Relaxed structures: AgCuNiSn

In AgCuNiSn, every Sn atom was replaced by Al, In or Bi. Each began in the structure of AgCuNiSn, and the atoms and the lattice relaxed within its symmetry.

AgCuNiSn (F-43m), unstable to distortion according to a learned potential, relaxed in PBE (GPAW):
{"group": "F-43m", "cell": {"a": 6.298}, "sites": [["Ag", "4d", 0.25, 0.25, 0.75], ["Cu", "4a", 0, 0, 0], ["Ni", "4c", 0.25, 0.25, 0.25], ["Sn", "4b", 0, 0, 0.5]]}

AgCuNiSn (F-43m), unstable to distortion according to a learned potential, relaxed in LDA (VASP):
{"group": "F-43m", "cell": {"a": 6.126}, "sites": [["Ag", "4d", 0.25, 0.25, 0.75], ["Cu", "4a", 0, 0, 0], ["Ni", "4c", 0.25, 0.25, 0.25], ["Sn", "4b", 0, 0, 0.5]]}

AgCuNiSn (F-43m), unstable to distortion according to a learned potential, relaxed in r2SCAN (VASP):
{"group": "F-43m", "cell": {"a": 6.226}, "sites": [["Ag", "4d", 0.25, 0.25, 0.75], ["Cu", "4a", 0, 0, 0], ["Ni", "4c", 0.25, 0.25, 0.25], ["Sn", "4b", 0, 0, 0.5]]}

AgCuNiSn (F-43m), unstable to distortion according to a learned potential, relaxed in PBEsol (SIESTA):
{"group": "F-43m", "cell": {"a": 6.212}, "sites": [["Ag", "4d", 0.25, 0.25, 0.75], ["Cu", "4a", 0, 0, 0], ["Ni", "4c", 0.25, 0.25, 0.25], ["Sn", "4b", 0, 0, 0.5]]}

AgCuNiAl (F-43m), relaxed in PBE (GPAW):
{"group": "F-43m", "cell": {"a": 6.02}, "sites": [["Ag", "4d", 0.25, 0.25, 0.75], ["Al", "4b", 0, 0, 0.5], ["Cu", "4a", 0, 0, 0], ["Ni", "4c", 0.25, 0.25, 0.25]]}

AgCuNiAl (F-43m), relaxed in LDA (VASP):
{"group": "F-43m", "cell": {"a": 5.867}, "sites": [["Ag", "4d", 0.25, 0.25, 0.75], ["Al", "4b", 0, 0, 0.5], ["Cu", "4a", 0, 0, 0], ["Ni", "4c", 0.25, 0.25, 0.25]]}

AgCuNiAl (F-43m), relaxed in r2SCAN (VASP):
{"group": "F-43m", "cell": {"a": 5.949}, "sites": [["Ag", "4d", 0.25, 0.25, 0.75], ["Al", "4b", 0, 0, 0.5], ["Cu", "4a", 0, 0, 0], ["Ni", "4c", 0.25, 0.25, 0.25]]}

AgCuNiAl (F-43m), relaxed in PBEsol (SIESTA):
{"group": "F-43m", "cell": {"a": 5.936}, "sites": [["Ag", "4d", 0.25, 0.25, 0.75], ["Al", "4b", 0, 0, 0.5], ["Cu", "4a", 0, 0, 0], ["Ni", "4c", 0.25, 0.25, 0.25]]}

AgCuNiIn (F-43m), unstable to distortion according to a learned potential, relaxed in LDA (VASP):
{"group": "F-43m", "cell": {"a": 6.099}, "sites": [["Ag", "4d", 0.25, 0.25, 0.75], ["Cu", "4a", 0, 0, 0], ["In", "4b", 0, 0, 0.5], ["Ni", "4c", 0.25, 0.25, 0.25]]}

AgCuNiIn (F-43m), unstable to distortion according to a learned potential, relaxed in r2SCAN (VASP):
{"group": "F-43m", "cell": {"a": 6.209}, "sites": [["Ag", "4d", 0.25, 0.25, 0.75], ["Cu", "4a", 0, 0, 0], ["In", "4b", 0, 0, 0.5], ["Ni", "4c", 0.25, 0.25, 0.25]]}

AgCuNiIn (F-43m), unstable to distortion according to a learned potential, relaxed in PBEsol (SIESTA):
{"group": "F-43m", "cell": {"a": 6.188}, "sites": [["Ag", "4d", 0.25, 0.25, 0.75], ["Cu", "4a", 0, 0, 0], ["In", "4b", 0, 0, 0.5], ["Ni", "4c", 0.25, 0.25, 0.25]]}

AgCuNiBi (F-43m), unstable to distortion according to a learned potential, relaxed in LDA (VASP):
{"group": "F-43m", "cell": {"a": 6.333}, "sites": [["Ag", "4d", 0.25, 0.25, 0.75], ["Bi", "4b", 0, 0, 0.5], ["Cu", "4a", 0, 0, 0], ["Ni", "4c", 0.25, 0.25, 0.25]]}

AgCuNiBi (F-43m), unstable to distortion according to a learned potential, relaxed in r2SCAN (VASP):
{"group": "F-43m", "cell": {"a": 6.452}, "sites": [["Ag", "4d", 0.25, 0.25, 0.75], ["Bi", "4b", 0, 0, 0.5], ["Cu", "4a", 0, 0, 0], ["Ni", "4c", 0.25, 0.25, 0.25]]}

AgCuNiBi (F-43m), unstable to distortion according to a learned potential, relaxed in PBEsol (SIESTA):
{"group": "F-43m", "cell": {"a": 6.426}, "sites": [["Ag", "4d", 0.25, 0.25, 0.75], ["Bi", "4b", 0, 0, 0.5], ["Cu", "4a", 0, 0, 0], ["Ni", "4c", 0.25, 0.25, 0.25]]}

AgCuNiBi (F-43m), held on the lattice of AgCuNiSn, spin-polarized, relaxed in PBE (GPAW):
{"group": "F-43m", "cell": {"a": 6.298}, "sites": [["Ag", "4d", 0.25, 0.25, 0.75], ["Bi", "4b", 0, 0, 0.5], ["Cu", "4a", 0, 0, 0], ["Ni", "4c", 0.25, 0.25, 0.25]]}

AgCuNiBi (F-43m), held on the lattice of AgCuNiSn, spin-polarized, relaxed in LDA (VASP):
{"group": "F-43m", "cell": {"a": 6.126}, "sites": [["Ag", "4d", 0.25, 0.25, 0.75], ["Bi", "4b", 0, 0, 0.5], ["Cu", "4a", 0, 0, 0], ["Ni", "4c", 0.25, 0.25, 0.25]]}

AgCuNiBi (F-43m), held on the lattice of AgCuNiSn, spin-polarized, relaxed in r2SCAN (VASP):
{"group": "F-43m", "cell": {"a": 6.226}, "sites": [["Ag", "4d", 0.25, 0.25, 0.75], ["Bi", "4b", 0, 0, 0.5], ["Cu", "4a", 0, 0, 0], ["Ni", "4c", 0.25, 0.25, 0.25]]}

AgCuNiBi (F-43m), held on the lattice of AgCuNiSn, spin-polarized, relaxed in PBEsol (SIESTA):
{"group": "F-43m", "cell": {"a": 6.213}, "sites": [["Ag", "4d", 0.25, 0.25, 0.75], ["Bi", "4b", 0, 0, 0.5], ["Cu", "4a", 0, 0, 0], ["Ni", "4c", 0.25, 0.25, 0.25]]}
